Relaxed structures: Hf3V2C4N

In Hf3V2C4N, every V atom was replaced by Cr or Zr. Each began in the structure of Hf3V2C4N, and the atoms and the lattice relaxed within its symmetry.

Hf3V2C4N (R3m), relaxed in PBEsol:
{"group": "R3m", "cell": {"a": 3.143, "c": 37.649}, "sites": [["C", "3a", 0, 0, 0.1009], ["C", "3a", 0, 0, 0.3022], ["C", "3a", 0, 0, 0.7073], ["C", "3a", 0, 0, 0.8965], ["Hf", "3a", 0, 0, 0.0052], ["Hf", "3a", 0, 0, 0.1949], ["Hf", "3a", 0, 0, 0.6001], ["N", "3a", 0, 0, 0.4943], ["V", "3a", 0, 0, 0.4046], ["V", "3a", 0, 0, 0.7941]]}

Hf3V2C4N (R3m), relaxed in r2SCAN:
{"group": "R3m", "cell": {"a": 3.167, "c": 37.907}, "sites": [["C", "3a", 0, 0, 0.1035], ["C", "3a", 0, 0, 0.2931], ["C", "3a", 0, 0, 0.6979], ["C", "3a", 0, 0, 0.8989], ["Hf", "3a", 0, 0, 0.3998], ["Hf", "3a", 0, 0, 0.805], ["Hf", "3a", 0, 0, 0.9949], ["N", "3a", 0, 0, 0.505], ["V", "3a", 0, 0, 0.2065], ["V", "3a", 0, 0, 0.5955]]}

Hf3Cr2C4N (R3m), spin-polarized, relaxed in r2SCAN (doubtful):
{"group": "R3m", "cell": {"a": 3.194, "c": 37.732}, "sites": [["C", "3a", 0, 0, 0.1032], ["C", "3a", 0, 0, 0.2924], ["C", "3a", 0, 0, 0.6977], ["C", "3a", 0, 0, 0.8978], ["Cr", "3a", 0, 0, 0.2064], ["Cr", "3a", 0, 0, 0.5975], ["Hf", "3a", 0, 0, 0.4], ["Hf", "3a", 0, 0, 0.8057], ["Hf", "3a", 0, 0, 0.9951], ["N", "3a", 0, 0, 0.5041]]}

Hf3Zr2C4N (R3m), relaxed in r2SCAN:
{"group": "R3m", "cell": {"a": 3.289, "c": 40.206}, "sites": [["C", "3a", 0, 0, 0.1016], ["C", "3a", 0, 0, 0.2991], ["C", "3a", 0, 0, 0.6992], ["C", "3a", 0, 0, 0.8987], ["Hf", "3a", 0, 0, 0.2013], ["Hf", "3a", 0, 0, 0.6006], ["Hf", "3a", 0, 0, 0.9996], ["N", "3a", 0, 0, 0.5012], ["Zr", "3a", 0, 0, 0.3992], ["Zr", "3a", 0, 0, 0.7995]]}

Hf3Zr2C4N (R3m), held on the lattice of Hf3V2C4N, relaxed in PBEsol:
{"group": "R3m", "cell": {"a": 3.143, "c": 37.65}, "sites": [["C", "3a", 0, 0, 0.1012], ["C", "3a", 0, 0, 0.2994], ["C", "3a", 0, 0, 0.6993], ["C", "3a", 0, 0, 0.8991], ["Hf", "3a", 0, 0, 0.2007], ["Hf", "3a", 0, 0, 0.6001], ["Hf", "3a", 0, 0, 0.9995], ["N", "3a", 0, 0, 0.501], ["Zr", "3a", 0, 0, 0.3995], ["Zr", "3a", 0, 0, 0.8003]]}

Hf3Zr2C4N (R3m), held on the lattice of Hf3V2C4N, relaxed in r2SCAN:
{"group": "R3m", "cell": {"a": 3.167, "c": 37.902}, "sites": [["C", "3a", 0, 0, 0.1011], ["C", "3a", 0, 0, 0.3008], ["C", "3a", 0, 0, 0.7007], ["C", "3a", 0, 0, 0.8986], ["Hf", "3a", 0, 0, 0.0005], ["Hf", "3a", 0, 0, 0.3997], ["Hf", "3a", 0, 0, 0.7991], ["N", "3a", 0, 0, 0.4989], ["Zr", "3a", 0, 0, 0.1999], ["Zr", "3a", 0, 0, 0.6006]]}
